Relaxed structures: CuWO4

Films of CuWO4 with (100) faces were cut to different thicknesses. Each has the bulk's composition, and bare surfaces. The in-plane lattice was held at the bulk's, and all atoms relaxed.

CuWO4 (P-1), spin-polarized, not the ground state, relaxed in r2SCAN:
{"group": "P-1", "cell": {"a": 4.719, "b": 4.872, "c": 5.872, "alpha": 87.88, "beta": 82.17, "gamma": 87.05}, "sites": [["Cu", "2i", 0.0064, 0.2471, 0.3446], ["O", "2i", 0.2348, 0.9039, 0.3806], ["O", "2i", 0.2491, 0.4298, 0.6492], ["O", "2i", 0.2836, 0.9481, 0.9103], ["O", "2i", 0.2851, 0.4296, 0.1201], ["W", "2i", 0.4783, 0.2551, 0.8277]]}

The (100) surface of CuWO4 (P-1), 4.6 Å film, spin-polarized, not the ground state, relaxed in r2SCAN:
12
Lattice="5.8715 0.0226 0 -0.1987 4.8684 0 0 0 17.4726" pbc="T T F"
O 1.051 4.577 6.397
W 1.069 1.378 6.756
O 2.567 2.136 7.36
O 5.495 1.748 7.702
O 3.913 4.398 7.772
Cu 2.668 3.5 8.652
Cu 4.259 0.946 8.82
O 3.014 0.048 9.701
O 1.432 2.699 9.771
O 4.36 2.31 10.113
W -0.013 3.045 10.717
O 5.678 4.738 11.075

The (100) surface of CuWO4 (P-1), 4.6 Å film, spin-polarized, not the ground state, relaxed in PBEsol:
12
Lattice="5.8753 -0.0004 0 -0.2179 4.8615 0 0 0 17.4726" pbc="T T F"
O 0.973 4.626 6.305
W 1.016 1.428 6.708
O 2.526 2.152 7.324
O 5.462 1.756 7.688
O 3.852 4.41 7.748
Cu 2.651 3.469 8.648
Cu 4.264 0.942 8.825
O 3.062 0.002 9.724
O 1.452 2.656 9.784
O 4.388 2.259 10.148
W 0.023 2.984 10.764
O -0.152 4.648 11.167

The (100) surface of CuWO4 (P-1), 4.6 Å film, spin-polarized, not the ground state, relaxed in HSE06:
12
Lattice="5.9452 0.004 0 -0.2166 4.87 0 0 0 17.4726" pbc="T T F"
O 1.017 4.692 6.207
W 1.032 1.451 6.68
O 2.505 2.179 7.351
O 5.532 1.72 7.639
O 3.869 4.406 7.749
Cu 2.678 3.505 8.674
Cu 4.322 0.92 8.798
O 3.131 0.019 9.723
O 1.468 2.705 9.834
O 4.495 2.246 10.121
W 0.023 2.97 10.793
O -0.179 4.599 11.266

The (100) surface of CuWO4 (P-1), 9.3 Å film, spin-polarized, not the ground state, relaxed in PBEsol (doubtful):
24
Lattice="5.8753 -0.0004 0 -0.2179 4.8615 0 0 0 22.1174" pbc="T T F"
O 0.978 4.687 6.113
W 0.962 1.472 6.552
O 5.269 1.708 7.306
O 2.338 2.139 7.473
O 3.58 4.412 7.721
Cu 4.195 1.015 8.656
Cu 2.504 3.457 8.804
O 4.483 2.471 9.834
O 2.984 0.186 9.896
O 0.116 4.815 9.981
O 1.425 2.494 10.081
W 5.656 3.287 10.883
W 1.887 0.9 11.235
O 0.242 1.694 12.037
O 1.333 4.235 12.137
O 4.558 4.001 12.221
O 3.06 1.717 12.283
Cu 5.038 0.73 13.313
Cu 3.348 3.172 13.462
O 3.744 4.637 14.396
O 5.205 2.049 14.645
O 2.274 2.479 14.811
W 0.706 2.715 15.565
O 0.472 4.362 16.005

The (100) surface of CuWO4 (P-1), 13.9 Å film, spin-polarized, not the ground state, relaxed in PBEsol (doubtful):
36
Lattice="5.8753 -0.0004 0 -0.2179 4.8615 0 0 0 26.7623" pbc="T T F"
O 0.975 4.694 6.119
W 0.954 1.479 6.558
O 5.276 1.711 7.347
O 2.344 2.159 7.439
O 3.594 4.428 7.731
Cu 4.208 1.018 8.683
Cu 2.496 3.458 8.792
O 2.987 0.194 9.858
O 4.472 2.47 9.86
O 1.403 2.483 10.043
O 0.097 4.809 9.978
W 5.634 3.3 10.924
W 1.866 0.912 11.199
O 0.26 1.693 12.035
O 1.374 4.204 12.067
O 3.063 1.697 12.25
O 4.559 4.003 12.256
Cu 5.014 0.754 13.335
Cu 3.157 3.208 13.428
O 5.109 2.265 14.513
O 3.394 4.822 14.506
O 2.036 2.27 14.727
O 0.704 4.621 14.695
W 0.429 3.051 15.564
W 2.537 0.662 15.839
O 0.892 1.48 16.72
O 1.981 4.016 16.784
O 3.699 1.493 16.902
O 5.184 3.769 16.904
Cu 5.675 0.504 17.97
Cu 3.963 2.945 18.079
O 4.359 4.396 19.031
O -0.048 1.804 19.323
O 2.895 2.252 19.415
W 1.342 2.484 20.204
O 1.103 4.13 20.643
